Relaxed structures: GaAl5As6

One point defect at a time was put into GaAl5As6: Al vacancy (site 2 of 3); As vacancy (site 1 of 4); As vacancy (site 2 of 4). The perfect cell has 24 atoms. Its lattice was held, and the atoms relaxed.

A neutral Al vacancy (site 2 of 3) in GaAl5As6 (Pmm2), 24-atom cell, relaxed in PBEsol (VASP):
23
Lattice="-4.0191 0 -5.6682 4.0191 0 -5.6682 0 -12.0571 0" pbc="T T T"
As -0.01 -6.065 -9.937
As -0.012 -1.969 -9.939
As 0.111 -10.059 -9.797
Al -2.01 -10.052 -8.497
Al 2.01 -6.162 -8.485
Al -2.01 -6.055 -8.496
Al -2.01 -1.984 -8.492
Al 2.01 -1.872 -8.491
As 2.01 -11.723 -7.201
As 2.01 -8.359 -7.201
As -2.01 -12.046 -7.051
As -2.01 -8.052 -7.058
As -2.01 -4.021 -7.092
As 2.01 -4.014 -7.128
Ga 0.034 -11.97 -5.666
Ga 3.985 -11.97 -5.666
Al 0.033 -8.123 -5.672
Al 3.986 -8.123 -5.672
Al 0.004 -4.018 -5.666
Al 4.015 -4.018 -5.666
As 0.01 -6.065 -4.269
As 0.012 -1.969 -4.271
As -0.111 -10.059 -4.129

A neutral Al vacancy (site 2 of 3) in GaAl5As6 (Pmm2), 24-atom cell, relaxed in PBE (our DFT code):
23
Lattice="-4.0561 0 -5.7218 4.0561 0 -5.7218 0 -12.1671 0" pbc="T T T"
As -0.024 -10.139 -9.955
As -0.016 -6.097 -10.02
As -0.018 -2.02 -10.018
Al -2.028 -6.099 -8.57
Al -2.028 -2.021 -8.567
Al -2.028 -10.141 -8.5
As 2.028 -11.958 -7.28
As 2.028 -8.3 -7.264
As 2.028 -4.052 -7.183
As -2.028 -8.105 -7.098
As -2.028 -4.061 -7.143
As -2.028 -0.011 -7.103
Ga 0.051 -12.122 -5.723
Ga 4.005 -12.122 -5.723
Al 0.049 -8.149 -5.732
Al 4.007 -8.149 -5.732
Al 0.01 -4.058 -5.727
Al 4.046 -4.058 -5.727
As 0.016 -6.097 -4.298
As 0.018 -2.02 -4.297
As 0.024 -10.139 -4.233
Al -2.028 -6.164 -2.867
Al -2.028 -1.947 -2.87

A neutral As vacancy (site 1 of 4) in GaAl5As6 (Pmm2), 24-atom cell, spin-polarized, relaxed in PBEsol (VASP):
23
Lattice="-4.0191 0 -5.6682 4.0191 0 -5.6682 0 -12.0571 0" pbc="T T T"
Ga 0.014 -12.022 -11.313
Al 0.012 -4.055 -11.316
As 0.023 -9.971 -9.918
As 0.02 -6.113 -9.924
As 0.005 -2.007 -9.913
Al -2.01 -2.007 -8.491
Al 2.01 -2.001 -8.459
Al 2.01 -9.658 -8.379
Al 2.01 -6.412 -8.385
As -2.01 -12.038 -7.089
As 2.01 -11.889 -7.082
As -2.01 -8.039 -7.108
As 2.01 -4.175 -7.09
As -2.01 -4.038 -7.095
Al 0.099 -8.044 -5.807
Ga -0.014 -12.022 -5.645
Al -0.012 -4.055 -5.648
As -0.023 -9.971 -4.25
As -0.02 -6.113 -4.256
As -0.005 -2.007 -4.245
Al 2.01 -10.033 -2.867
Al 2.01 -6.047 -2.87
Al -0.099 -8.044 -0.139

A neutral As vacancy (site 1 of 4) in GaAl5As6 (Pmm2), 24-atom cell, spin-polarized, relaxed in PBE (our DFT code):
23
Lattice="-4.0561 0 -5.7218 4.0561 0 -5.7218 0 -12.1671 0" pbc="T T T"
Al 0.009 -4.091 -11.429
As 0.019 -10.064 -10.009
As 0.018 -6.155 -10.013
As 0.004 -2.036 -10.005
Al -2.028 -2.032 -8.576
Al 2.028 -9.745 -8.472
Al 2.028 -6.467 -8.471
Al 2.028 -2.027 -8.546
As -2.028 -12.151 -7.17
As 2.028 -12.006 -7.167
As -2.028 -8.109 -7.18
As 2.028 -4.209 -7.156
As -2.028 -4.074 -7.159
Al 0.062 -8.111 -5.829
Ga -4.046 -12.138 -5.706
Ga -0.01 -12.138 -5.706
Al -0.009 -4.091 -5.707
As -0.019 -10.064 -4.287
As -0.018 -6.155 -4.291
As -0.004 -2.036 -4.284
Al 2.028 -10.122 -2.893
Al 2.028 -6.097 -2.894
Al -0.062 -8.111 -0.107

A neutral As vacancy (site 2 of 4) in GaAl5As6 (Pmm2), 24-atom cell, spin-polarized, relaxed in PBEsol (VASP):
23
Lattice="-4.0191 0 -5.6682 4.0191 0 -5.6682 0 -12.0571 0" pbc="T T T"
Ga 0 -11.753 -11.316
Al 0 -4.067 -11.293
Al 0 -8.464 -11.042
As 0 -1.924 -9.978
As 0 -6.197 -9.874
Al -1.936 -9.966 -8.602
Al 1.936 -9.966 -8.602
Al -2.035 -6.066 -8.456
Al 2.035 -6.066 -8.456
As -1.984 -11.972 -7.167
As 1.984 -11.972 -7.167
As -2.019 -4.014 -7.086
As 2.019 -4.014 -7.086
As -2.086 -8.091 -7.009
As 2.086 -8.091 -7.009
Ga 0 -12.038 -5.728
Al 0 -8.035 -5.706
Al 0 -4.016 -5.673
As 0 -10.04 -4.292
As 0 -6.037 -4.252
As 0 -1.982 -4.281
Al -2.014 -1.989 -2.86
Al 2.014 -1.989 -2.86

A neutral As vacancy (site 2 of 4) in GaAl5As6 (Pmm2), 24-atom cell, spin-polarized, relaxed in PBE (our DFT code):
23
Lattice="-4.0561 0 -5.7218 4.0561 0 -5.7218 0 -12.1671 0" pbc="T T T"
Ga 0 -11.836 -11.361
Al 0 -4.096 -11.408
Al 0 -8.465 -11.194
As 0 -1.97 -10.058
As 0 -6.223 -9.974
Al -2.05 -6.11 -8.55
Al 2.05 -6.11 -8.55
As -2.018 -12.104 -7.232
As 2.018 -12.104 -7.232
As -2.038 -4.056 -7.153
As 2.038 -4.056 -7.153
As -2.087 -8.151 -7.093
As 2.087 -8.151 -7.093
Ga 0 -12.163 -5.797
Al 0 -8.105 -5.756
Al 0 -4.057 -5.733
As 0 -10.131 -4.344
As 0 -6.091 -4.295
As 0 -2.016 -4.319
Al -2.054 -10.079 -2.925
Al 2.054 -10.079 -2.925
Al -2.034 -2.021 -2.889
Al 2.034 -2.021 -2.889
